Relaxed structures: Ge7Si

One point defect at a time was put into Ge7Si: Ge vacancy (site 2 of 7); Si-on-Ge antisite (site 5 of 7); Ge vacancy (site 6 of 7). The perfect cell has 32 atoms. Its lattice was held, and the atoms relaxed.

Ge7Si (Pmn21), relaxed in PBEsol:
{"group": "Pmn2_1", "cell": {"a": 3.981, "b": 13.089, "c": 6.871}, "sites": [["Ge", "2a", 0, 0.0953, 0.8295], ["Ge", "2a", 0, 0.1562, 0.1677], ["Ge", "2a", 0, 0.3437, 0.1675], ["Ge", "2a", 0, 0.405, 0.8326], ["Ge", "2a", 0, 0.593, 0.8334], ["Ge", "2a", 0, 0.6598, 0.1662], ["Ge", "2a", 0, 0.9068, 0.8369], ["Si", "2a", 0, 0.8448, 0.1663]]}

A neutral Ge vacancy (site 2 of 7) in Ge7Si (Pmn21), 32-atom cell, spin-polarized, relaxed in PBEsol:
31
Lattice="7.9613 0 0 -3.9807 0 -6.8711 0 13.0887 0" pbc="T T T"
Ge -0.027 1.237 -5.753
Ge 4.008 1.237 -5.753
Ge -0.033 5.281 -5.711
Ge 4.013 5.281 -5.711
Ge -0.014 7.78 -5.728
Ge 3.995 7.78 -5.728
Ge 0.008 11.852 -5.731
Ge 3.973 11.852 -5.731
Ge 1.99 2.017 -4.591
Ge 1.99 4.492 -4.582
Ge 1.99 8.628 -4.585
Ge -1.99 8.687 -4.563
Si -1.99 11.137 -4.565
Si 1.99 11.054 -4.6
Ge -1.99 4.343 -4.525
Ge -1.99 1.814 -4.293
Ge 5.971 12.314 -2.392
Ge 1.99 1.259 -2.252
Ge 1.99 5.284 -2.266
Ge 5.971 5.279 -2.257
Ge 5.971 7.742 -2.298
Ge 1.99 7.776 -2.283
Ge 1.99 11.874 -2.334
Si -0.106 1.921 -1.205
Si 4.087 1.921 -1.205
Ge -0.024 8.65 -1.165
Ge 4.005 8.65 -1.165
Ge -0.075 11.154 -1.22
Ge 4.056 11.154 -1.22
Ge 0.002 4.36 -1.13
Ge 3.978 4.36 -1.13

A neutral Si-on-Ge antisite (site 5 of 7) in Ge7Si (Pmn21), 32-atom cell, relaxed in PBEsol:
32
Lattice="7.9613 0 0 -3.9807 0 -6.8711 0 13.0887 0" pbc="T T T"
Ge 0 1.225 -5.75
Ge 3.981 1.213 -5.753
Ge 3.981 7.803 -5.751
Ge 0 5.324 -5.727
Ge 3.981 5.336 -5.731
Ge 0 7.786 -5.722
Ge 0 11.845 -5.699
Ge 3.981 11.832 -5.705
Ge -1.993 2.045 -4.586
Ge 1.993 2.045 -4.586
Ge -1.993 4.504 -4.584
Ge 1.993 4.504 -4.584
Ge -1.989 8.636 -4.579
Ge 1.989 8.636 -4.579
Si -1.99 11.057 -4.579
Si 1.99 11.057 -4.579
Ge 1.988 1.241 -2.262
Ge 5.974 1.241 -2.262
Ge 1.986 5.31 -2.283
Ge 5.975 5.31 -2.283
Ge 1.964 7.777 -2.276
Ge 5.997 7.777 -2.276
Ge 1.985 11.86 -2.312
Ge 5.976 11.86 -2.312
Si 0 8.585 -1.15
Ge 0 11 -1.152
Ge 3.981 11.046 -1.151
Si 0 2.032 -1.142
Si 3.981 2.032 -1.146
Ge 0 4.451 -1.142
Ge 3.981 4.457 -1.145
Ge 3.981 8.59 -1.149

A neutral Ge vacancy (site 6 of 7) in Ge7Si (Pmn21), 32-atom cell, relaxed in PBEsol:
31
Lattice="7.9613 0 0 -3.9807 0 -6.8711 0 13.0887 0" pbc="T T T"
Ge -0.045 7.834 -5.77
Ge 4.026 7.834 -5.77
Ge -0.015 1.223 -5.749
Ge 3.995 1.223 -5.749
Ge -0.013 5.362 -5.689
Ge 3.993 5.362 -5.689
Ge -0.006 11.808 -5.73
Ge 3.987 11.808 -5.73
Ge 1.99 2.037 -4.584
Ge 1.99 4.496 -4.57
Ge 1.99 8.604 -4.635
Si -1.99 10.98 -4.601
Si 1.99 11.042 -4.591
Ge -1.99 2.112 -4.542
Ge -1.99 4.624 -4.442
Ge -1.99 8.537 -4.344
Ge 1.99 1.225 -2.256
Ge 1.99 5.318 -2.271
Ge 1.99 7.787 -2.32
Ge 1.99 11.804 -2.306
Ge 5.971 11.863 -2.348
Ge 5.971 1.24 -2.247
Ge 5.971 5.691 -2.162
Ge -0.204 8.408 -1.328
Ge 4.185 8.408 -1.328
Ge -0.033 10.925 -1.181
Ge 4.014 10.925 -1.181
Si -0.006 2.068 -1.143
Si 3.987 2.068 -1.143
Ge -0.03 4.519 -1.123
Ge 4.011 4.519 -1.123
